Relaxed structures: Pb3CdS2Se2

Films of Pb3CdS2Se2 with (11-20) faces were cut to different thicknesses. Each has the bulk's composition, and bare surfaces. Indices refer to the conventional cell of the ordered crystal (R-3m). The in-plane lattice was held at the bulk's, and all atoms relaxed.

The (11-20) surface of Pb3CdS2Se2 (R-3m), 4.2 Å film, relaxed in HSE06:
16
Lattice="13.9472 0.0037 0 -1.2649 7.1586 0 0 0 15.0767" pbc="T T F"
Pb 6.974 0.002 6.494
Pb 3.089 1.636 6.548
Pb 9.593 5.526 6.548
S 12.029 1.39 6.663
Se 8.262 2.83 6.698
Se 4.42 4.332 6.698
S 0.653 5.772 6.663
Cd -0.632 3.579 7.345
Cd 0 0 7.731
Se 5.053 0.753 8.379
S 1.285 2.193 8.413
S 11.397 4.969 8.413
Se 7.63 6.41 8.379
Pb 10.225 1.947 8.529
Pb 2.457 5.215 8.529
Pb 6.341 3.581 8.583

The (11-20) surface of Pb3CdS2Se2 (R-3m), 4.2 Å film, relaxed in PBEsol:
16
Lattice="13.7812 0 0 -1.2517 7.084 0 0 0 15.0767" pbc="T T F"
Pb 6.891 0 6.549
S 11.893 1.36 6.641
Pb 3.061 1.561 6.574
Se 8.168 2.809 6.624
Se 4.361 4.275 6.624
Pb 9.468 5.523 6.574
S 0.637 5.724 6.641
Cd -0.626 3.542 7.349
Cd 0 0 7.728
S 1.263 2.182 8.435
S 11.267 4.902 8.435
Se 4.987 0.733 8.453
Pb 10.094 1.981 8.503
Pb 6.265 3.542 8.528
Pb 2.435 5.103 8.503
Se 7.542 6.351 8.453

The (11-20) surface of Pb3CdS2Se2 (R-3m), 4.2 Å film, relaxed in r2SCAN:
16
Lattice="13.9722 0.0075 0 -1.2652 7.1605 0 0 0 15.0767" pbc="T T F"
Pb 6.986 0.004 6.476
Pb 3.092 1.634 6.535
Pb 9.615 5.534 6.535
S 12.05 1.398 6.661
Se 8.278 2.836 6.709
Se 4.429 4.332 6.709
S 0.657 5.77 6.661
Cd -0.633 3.58 7.349
Cd 0 0 7.728
Se 5.061 0.752 8.367
S 1.289 2.19 8.416
S 11.418 4.978 8.416
Se 7.646 6.416 8.367
Pb 10.248 1.954 8.541
Pb 2.459 5.214 8.541
Pb 6.354 3.584 8.601

The (11-20) surface of Pb3CdS2Se2 (R-3m), 6.2 Å film, relaxed in HSE06:
24
Lattice="13.9472 0.0037 0 -1.2649 7.1586 0 0 0 17.1533" pbc="T T F"
Se 8.256 2.679 6.381
Se 4.426 4.483 6.381
Pb 3.253 2.049 6.475
Pb 9.429 5.113 6.475
Pb 6.974 0.002 6.553
S 12.53 1.338 6.664
S 0.153 5.824 6.664
Cd -0.632 3.579 6.796
Cd 0 0 8.577
Se 5.07 0.818 8.577
Pb 10.563 1.87 8.577
S 1.628 2.433 8.577
Pb 6.341 3.581 8.577
S 11.054 4.729 8.577
Pb 2.119 5.292 8.577
Se 7.612 6.344 8.577
Cd -0.632 3.579 10.358
S 12.53 1.338 10.49
S 0.153 5.824 10.49
Pb 6.974 0.002 10.6
Pb 3.253 2.049 10.679
Pb 9.429 5.113 10.679
Se 8.256 2.679 10.772
Se 4.426 4.483 10.772

The (11-20) surface of Pb3CdS2Se2 (R-3m), 6.2 Å film, relaxed in PBEsol:
24
Lattice="13.7812 0 0 -1.2517 7.084 0 0 0 17.1533" pbc="T T F"
Se 8.173 2.653 6.422
Se 4.357 4.431 6.422
Pb 3.168 1.974 6.491
Pb 9.361 5.11 6.491
Pb 6.891 0 6.559
S 12.373 1.297 6.665
S 0.157 5.787 6.665
Cd -0.626 3.542 6.852
Cd 0 0 8.577
Se 4.969 0.803 8.577
Pb 10.405 1.863 8.577
S 1.524 2.397 8.577
Pb 6.265 3.542 8.577
S 11.006 4.687 8.577
Pb 2.124 5.221 8.577
Se 7.56 6.281 8.577
Cd -0.626 3.542 10.301
S 12.373 1.297 10.488
S 0.157 5.787 10.488
Pb 6.891 0 10.594
Pb 3.168 1.974 10.662
Se 8.173 2.653 10.731
Se 4.357 4.431 10.731
Pb 9.361 5.11 10.662

The (11-20) surface of Pb3CdS2Se2 (R-3m), 6.2 Å film, relaxed in r2SCAN:
24
Lattice="13.9722 0.0075 0 -1.2652 7.1605 0 0 0 17.1533" pbc="T T F"
Se 8.28 2.689 6.389
Se 4.427 4.479 6.389
Pb 6.986 0.004 6.544
Pb 3.242 2.034 6.47
Pb 9.465 5.134 6.47
S 12.552 1.337 6.657
S 0.155 5.831 6.657
Cd -0.633 3.58 6.825
Cd 0 0 8.577
Se 5.075 0.82 8.577
Pb 10.576 1.871 8.577
S 1.607 2.432 8.577
Pb 6.354 3.584 8.577
S 11.1 4.736 8.577
Pb 2.131 5.297 8.577
Se 7.632 6.348 8.577
Cd -0.633 3.58 10.329
S 12.552 1.337 10.496
S 0.155 5.831 10.496
Pb 6.986 0.004 10.61
Pb 3.242 2.034 10.683
Pb 9.465 5.134 10.683
Se 8.28 2.689 10.765
Se 4.427 4.479 10.765

The (11-20) surface of Pb3CdS2Se2 (R-3m), 8.3 Å film, relaxed in HSE06:
32
Lattice="13.9472 0.0037 0 -1.2649 7.1586 0 0 0 19.23" pbc="T T F"
Pb 6.974 0.002 6.293
Pb 3.118 1.743 6.338
Se 8.295 2.805 6.332
Se 4.387 4.357 6.332
Pb 9.564 5.419 6.338
S 12.144 1.41 6.398
S 0.538 5.752 6.398
Cd -0.632 3.579 7.055
Cd 0 0 7.474
Se 5.048 0.76 8.191
Pb 6.341 3.581 8.25
Se 7.634 6.403 8.191
Pb 10.292 1.99 8.301
S 1.328 2.244 8.253
S 11.355 4.918 8.253
Pb 2.391 5.172 8.301
Pb 3.023 1.593 10.929
Pb 9.659 5.57 10.929
Pb 6.974 0.002 10.98
S 11.987 1.339 10.977
Se 8.266 2.823 11.039
Se 4.416 4.339 11.039
S 0.695 5.823 10.977
Cd -0.632 3.579 11.756
Cd 0 0 12.175
S 1.17 2.173 12.832
S 11.512 4.99 12.832
Se 5.019 0.778 12.898
Pb 10.197 1.84 12.892
Pb 6.341 3.581 12.937
Pb 2.485 5.322 12.892
Se 7.663 6.384 12.898

The (11-20) surface of Pb3CdS2Se2 (R-3m), 8.3 Å film, relaxed in PBEsol:
32
Lattice="13.7812 0 0 -1.2517 7.084 0 0 0 19.23" pbc="T T F"
Se 8.206 2.782 6.333
Se 4.324 4.302 6.333
Pb 6.891 0 6.395
S 12.022 1.37 6.467
Pb 3.05 1.689 6.461
Pb 9.48 5.395 6.461
S 0.507 5.714 6.467
Cd -0.626 3.542 7.149
Cd 0 0 7.63
Se 4.987 0.745 8.322
Pb 6.265 3.542 8.271
Se 7.543 6.339 8.322
Pb 10.157 1.983 8.357
S 1.28 2.233 8.401
S 11.25 4.851 8.401
Pb 2.372 5.101 8.357
S 11.876 1.309 10.829
S 0.654 5.775 10.829
Pb 2.998 1.559 10.873
Se 8.169 2.797 10.908
Se 4.361 4.287 10.908
Pb 9.531 5.525 10.873
Pb 6.891 0 10.959
Cd -0.626 3.542 11.6
Cd 0 0 12.081
Pb 10.106 1.853 12.769
S 1.133 2.172 12.763
Pb 6.265 3.542 12.835
S 11.396 4.912 12.763
Pb 2.424 5.231 12.769
Se 4.95 0.76 12.897
Se 7.58 6.324 12.897

The (11-20) surface of Pb3CdS2Se2 (R-3m), 8.3 Å film, relaxed in r2SCAN:
32
Lattice="13.9722 0.0075 0 -1.2652 7.1605 0 0 0 19.23" pbc="T T F"
Pb 6.986 0.004 6.271
Se 8.309 2.823 6.317
Se 4.398 4.345 6.317
Pb 3.088 1.742 6.367
Pb 9.619 5.426 6.367
S 12.187 1.408 6.46
S 0.52 5.76 6.46
Cd -0.633 3.58 7.138
Cd 0 0 7.601
Se 5.061 0.76 8.183
Pb 6.354 3.584 8.242
Se 7.646 6.408 8.183
Pb 10.29 1.989 8.326
S 1.326 2.25 8.339
S 11.381 4.918 8.339
Pb 2.417 5.179 8.326
S 12.014 1.338 10.891
Pb 3.049 1.599 10.904
Pb 9.658 5.569 10.904
S 0.693 5.83 10.891
Pb 6.986 0.004 10.988
Se 8.279 2.827 11.047
Se 4.428 4.341 11.047
Cd -0.633 3.58 11.629
Cd 0 0 12.092
S 1.153 2.18 12.77
S 11.554 4.988 12.77
Se 5.03 0.765 12.913
Pb 10.251 1.845 12.863
Pb 2.456 5.323 12.863
Se 7.677 6.403 12.913
Pb 6.354 3.584 12.959

The (11-20) surface of Pb3CdS2Se2 (R-3m), 10.4 Å film, relaxed in HSE06:
40
Lattice="13.9472 0.0037 0 -1.2649 7.1586 0 0 0 21.3067" pbc="T T F"
Pb 6.974 0.002 6.234
Se 8.448 2.728 6.279
Se 4.234 4.434 6.279
Pb 3.073 1.908 6.456
Pb 9.61 5.254 6.456
S 12.479 1.316 6.703
S 0.204 5.847 6.703
Cd -0.632 3.579 7.013
Se 5.132 0.798 8.208
Se 7.55 6.364 8.208
Pb 6.341 3.581 8.262
Pb 10.387 1.88 8.399
Pb 2.295 5.283 8.399
Cd 0 0 8.518
S 1.484 2.46 8.577
S 11.198 4.703 8.577
Pb 6.974 0.002 10.653
S 12.536 1.251 10.653
Pb 3.218 1.888 10.653
Se 8.184 2.74 10.653
Cd -0.632 3.579 10.653
Se 4.499 4.423 10.653
Pb 9.464 5.275 10.653
S 0.147 5.911 10.653
S 1.484 2.46 12.729
S 11.198 4.703 12.729
Cd 0 0 12.788
Pb 10.387 1.88 12.908
Pb 2.295 5.283 12.908
Pb 6.341 3.581 13.045
Se 5.132 0.798 13.099
Se 7.55 6.364 13.099
Cd -0.632 3.579 14.293
S 12.479 1.316 14.603
S 0.204 5.847 14.603
Pb 3.073 1.908 14.85
Pb 9.61 5.254 14.85
Se 8.448 2.728 15.028
Se 4.234 4.434 15.028
Pb 6.974 0.002 15.073

The (11-20) surface of Pb3CdS2Se2 (R-3m), 10.4 Å film, relaxed in PBEsol:
40
Lattice="13.7812 0 0 -1.2517 7.084 0 0 0 21.3067" pbc="T T F"
Pb 6.891 0 6.292
Se 8.345 2.707 6.321
Se 4.184 4.377 6.321
Pb 2.978 1.857 6.527
Pb 9.551 5.227 6.527
S 12.327 1.273 6.727
S 0.202 5.811 6.727
Cd -0.626 3.542 7.071
Se 5.04 0.784 8.274
Pb 6.265 3.542 8.292
Se 7.489 6.3 8.274
Cd 0 0 8.547
Pb 10.259 1.866 8.456
Pb 2.27 5.218 8.456
S 1.381 2.435 8.646
S 11.148 4.649 8.646
Pb 6.891 0 10.653
S 12.342 1.197 10.653
Pb 3.174 1.813 10.653
Se 8.098 2.711 10.653
Cd -0.626 3.542 10.653
Se 4.432 4.373 10.653
Pb 9.355 5.271 10.653
S 0.188 5.887 10.653
S 1.381 2.435 12.661
S 11.148 4.649 12.661
Cd 0 0 12.759
Pb 10.259 1.866 12.851
Pb 2.27 5.218 12.851
Se 5.04 0.784 13.033
Pb 6.265 3.542 13.015
Se 7.489 6.3 13.033
Cd -0.626 3.542 14.236
S 12.327 1.273 14.58
S 0.202 5.811 14.58
Pb 2.978 1.857 14.78
Pb 9.551 5.227 14.78
Pb 6.891 0 15.015
Se 8.345 2.707 14.985
Se 4.184 4.377 14.985

The (11-20) surface of Pb3CdS2Se2 (R-3m), 10.4 Å film, relaxed in r2SCAN:
40
Lattice="13.9722 0.0075 0 -1.2652 7.1605 0 0 0 21.3067" pbc="T T F"
Pb 6.986 0.004 6.213
Se 8.471 2.74 6.279
Se 4.236 4.428 6.279
Pb 3.052 1.902 6.459
Pb 9.655 5.266 6.459
S 12.506 1.316 6.706
S 0.201 5.852 6.706
Cd -0.633 3.58 7.04
Se 5.139 0.799 8.194
Se 7.568 6.369 8.194
Pb 6.354 3.584 8.257
Pb 10.403 1.878 8.407
Pb 2.304 5.29 8.407
Cd 0 0 8.535
S 1.469 2.463 8.602
S 11.238 4.705 8.602
Pb 6.986 0.004 10.653
S 12.548 1.242 10.653
Pb 3.229 1.87 10.653
Se 8.198 2.744 10.653
Cd -0.633 3.58 10.653
Se 4.509 4.424 10.653
Pb 9.478 5.298 10.653
S 0.159 5.926 10.653
S 1.469 2.463 12.705
S 11.238 4.705 12.705
Cd 0 0 12.772
Pb 10.403 1.878 12.9
Pb 2.304 5.29 12.9
Pb 6.354 3.584 13.05
Se 5.139 0.799 13.113
Se 7.568 6.369 13.113
Cd -0.633 3.58 14.266
S 12.506 1.316 14.601
S 0.201 5.852 14.601
Pb 3.052 1.902 14.848
Pb 9.655 5.266 14.848
Se 8.471 2.74 15.028
Se 4.236 4.428 15.028
Pb 6.986 0.004 15.093
